Computed properties of BaCdVO4 (I4mm)

BaCdVO4 was derived from SrCaVO4 (I4mm; itself made from Sr2VO4 by substitution) by replacing Sr by Ba, then replacing Ca by Cd.

We optimised the atoms and lattice with plane-wave LDA in VASP, keeping the symmetry. We then ran LDA+U (GPAW; U = 3.25 eV on V 3d) on the result. For comparison we relaxed it with the machine-learned potential CHGNet 0.3.0.

Computing times, on virtual CPUs of a shared server
Method | k-points | One run
LDA (VASP) | 10×10×10 | not given
LDA+U (GPAW) | 10×10×10 | 7.9 min on 6 CPUs
r2SCAN (VASP) | 10×10×10 | not given
CHGNet 0.3.0 | n/a | under 1 s on 1 CPU
One run is the wall time to compute the 7-atom cell from scratch, at fixed geometry with those k-points, plus any analysis of its bands, orbitals and charges, which differs between methods.

A machine-learned potential finds that this structure, once disturbed, distorts and gains at least 38 meV per atom. LDA often misses the gap of magnetic compounds like this one. The density of states is a broadened average over interpolated bands, and can be 20% or more from the value at the Fermi level itself. Bulk BaCdVO4 was computed with parallel spins. At its relaxed geometry under LDA, one antiparallel start ends about 25 meV per magnetic atom higher, and no other order was tried.

The crystal is tetragonal (I4mm). Its primitive cell in JSON:
{"lattice_angstrom": [[2.6752, 0.0, 2.6752], [2.6752, 0.0, -2.6752], [0.0, 6.2776, 2.6752]], "species": ["O", "O", "O", "O", "Cd", "V", "Ba"], "fractional": [[0.8488, 0.1512, 0.3024], [0.1666, 0.8334, 0.6669], [0.9959, 0.5041, 0.0082], [0.4959, 0.0041, 0.0082], [0.3487, 0.6513, 0.3025], [0.9939, 0.0061, 0.0122], [0.6502, 0.3498, 0.6996]]}

At 0 K, CHGNet 0.3.0 finds it unstable, with imaginary vibration at the zone centre (down to 129i cm⁻¹).

Property | Method and value
Formation energy (eV/atom) | LDA gives −2.363
Spin moment per atom (μB) | LDA gives 0.11, LDA+U gives 0.14
Volume per atom (Å³) | LDA gives 12.84, CHGNet 0.3.0 gives 14.11
Density of states at E_F (states/eV per atom) | LDA gives 0.44, LDA+U gives 0.29

It has no band gap in LDA, and the states at the Fermi level are mainly V d.